Computed properties of K6ZnTe4 (P63mc)

K6ZnTe4 was built from K6CdO4 (P63mc) by replacing O by Te, then replacing Cd by Zn.

The geometry is from PBE (VASP, 450 eV cutoff) under symmetry constraints. Single-point runs followed with the hybrid HSE06@PBE (GPAW). Values from the machine-learned potential PET-MAD-S 1.6 follow a separate relaxation.

Computing times, on virtual CPUs of a shared server
Method | k-points | One run
PBE (VASP) | 2×2×3 | not given
HSE06@PBE (GPAW) | 1×1×2 | 82 s on 8 CPUs
PET-MAD-S 1.6 | n/a | under 1 s on 1 CPU
One run is the wall time to compute the 22-atom cell from scratch, at fixed geometry with those k-points, plus any analysis of its bands, orbitals and charges, which differs between methods.

Spin-orbit coupling is left out of the properties listed below, though the crystal holds Te.

{"space_group": "P63mc (No. 186)", "abc_angstrom": [10.982, 10.982, 8.477], "angles": [90, 90, 120], "sites": [["Te", "6c", 0.1957, 0.3915, 0.3603], ["Te", "2b", 0.6667, 0.3333, 0.4332], ["K", "6c", 0.5245, 0.0491, 0.1447], ["K", "6c", 0.2966, 0.1483, 0.4619], ["Zn", "2b", 0.3333, 0.6667, 0.2584]]}

Property | Method and value
Band gap (eV) | PBE gives 1.62, HSE06@PBE gives 2.29
Formation energy (eV/atom) | PBE gives −0.964, PET-MAD-S 1.6 gives −1.188
Volume per atom (Å³) | PBE gives 40.25, PET-MAD-S 1.6 gives 38.80
Bulk modulus (GPa) | PET-MAD-S 1.6 gives 16
Harmonic-mean electron mass (m_e) | PBE gives 0.267
Harmonic-mean hole mass (m_e) | PBE gives 0.80

In PBE the gap is direct; the valence edge is mainly Te p; the conduction edge is mainly Te s and Zn s.

At 0 K, PET-MAD-S 1.6 finds no imaginary vibration in a supercell of 44 atoms.